Relaxed structures: CaH12O6I2

In CaH12O6I2, one I atom in 4 was replaced by S or Se. All runs used one cell of 42 atoms, in which the atoms and the lattice relaxed.

CaH12O6I2 (P321), relaxed in PBEsol (VASP):
{"group": "P321", "cell": {"a": 8.363, "c": 4.047}, "sites": [["Ca", "1a", 0, 0, 0], ["H", "6g", 0.0945, 0.4065, 0.0981], ["H", "6g", 0.1071, 0.7859, 0.5281], ["I", "2d", "1/3", "2/3", 0.4362], ["O", "3e", 0, 0.2878, 0], ["O", "3f", 0, 0.8049, 0.5]]}

CaH12O6I2 (P321), relaxed in MS2 (VASP):
{"group": "P321", "cell": {"a": 8.44, "c": 4.112}, "sites": [["Ca", "1a", 0, 0, 0], ["H", "6g", 0.0927, 0.4016, 0.0941], ["H", "6g", 0.1048, 0.7868, 0.5264], ["I", "2d", "1/3", "2/3", 0.4398], ["O", "3e", 0, 0.2854, 0], ["O", "3f", 0, 0.8055, 0.5]]}

S substituting for I in CaH12O6I2 (P321), 1 in 4, spin-polarized, relaxed in PBEsol (VASP):
{"group": "P3", "cell": {"a": 8.304, "c": 7.857}, "sites": [["Ca", "1a", 0, 0, 0.0038], ["Ca", "1a", 0, 0, 0.4979], ["H", "3d", 0.0914, 0.4087, 0.5583], ["H", "3d", 0.1025, 0.4156, 0.0565], ["H", "3d", 0.1096, 0.7937, 0.7757], ["H", "3d", 0.1111, 0.7772, 0.2488], ["H", "3d", 0.325, 0.2186, 0.232], ["H", "3d", 0.326, 0.221, 0.7393], ["H", "3d", 0.4089, 0.0909, 0.9574], ["H", "3d", 0.4111, 0.0931, 0.4489], ["I", "1b", "1/3", "2/3", 0.7475], ["I", "1c", "2/3", "1/3", 0.276], ["I", "1c", "2/3", "1/3", 0.776], ["O", "3d", 0.0039, 0.2944, 0.4964], ["O", "3d", 0.0046, 0.7997, 0.2482], ["O", "3d", 0.0055, 0.2941, 0.0049], ["O", "3d", 0.1958, 0.1941, 0.7509], ["S", "1b", "1/3", "2/3", 0.1476]]}

Se substituting for I in CaH12O6I2 (P321), 1 in 4, spin-polarized, relaxed in PBEsol (Quantum ESPRESSO):
{"group": "P3", "cell": {"a": 8.356, "c": 7.895}, "sites": [["Ca", "1b", "1/3", "2/3", 0.5034], ["Ca", "1b", "1/3", "2/3", 0.9981], ["H", "3d", 0.0098, 0.5607, 0.2631], ["H", "3d", 0.0121, 0.5596, 0.7692], ["H", "3d", 0.0158, 0.2596, 0.4432], ["H", "3d", 0.018, 0.2602, 0.9399], ["H", "3d", 0.1086, 0.7759, 0.7511], ["H", "3d", 0.1226, 0.7751, 0.2287], ["H", "3d", 0.4289, 0.0776, 0.5508], ["H", "3d", 0.4307, 0.0767, 0.0447], ["I", "1a", 0, 0, 0.254], ["I", "1c", "2/3", "1/3", 0.2223], ["I", "1c", "2/3", "1/3", 0.7209], ["O", "3d", 0.0428, 0.3762, 0.5009], ["O", "3d", 0.0439, 0.3796, 0.9957], ["O", "3d", 0.1357, 0.6718, 0.7514], ["O", "3d", 0.1387, 0.6664, 0.2502], ["Se", "1a", 0, 0, 0.8343]]}

Se substituting for I in CaH12O6I2 (P321), 1 in 4, spin-polarized, relaxed in MS2 (VASP):
{"group": "P3", "cell": {"a": 8.428, "c": 7.979}, "sites": [["Ca", "1a", 0, 0, 0.0021], ["Ca", "1a", 0, 0, 0.4987], ["H", "3d", 0.088, 0.4008, 0.0602], ["H", "3d", 0.0886, 0.4016, 0.551], ["H", "3d", 0.1064, 0.7904, 0.7701], ["H", "3d", 0.1072, 0.7788, 0.2519], ["H", "3d", 0.3179, 0.2142, 0.2323], ["H", "3d", 0.3194, 0.2165, 0.7375], ["H", "3d", 0.4044, 0.0937, 0.9562], ["H", "3d", 0.4049, 0.095, 0.4509], ["I", "1b", "1/3", "2/3", 0.7339], ["I", "1c", "2/3", "1/3", 0.275], ["I", "1c", "2/3", "1/3", 0.7746], ["O", "3d", 0, 0.8055, 0.751], ["O", "3d", 0.0047, 0.803, 0.2484], ["O", "3d", 0.2874, 0.0006, 0.0034], ["O", "3d", 0.2881, 0.0014, 0.4984], ["Se", "1b", "1/3", "2/3", 0.1817]]}
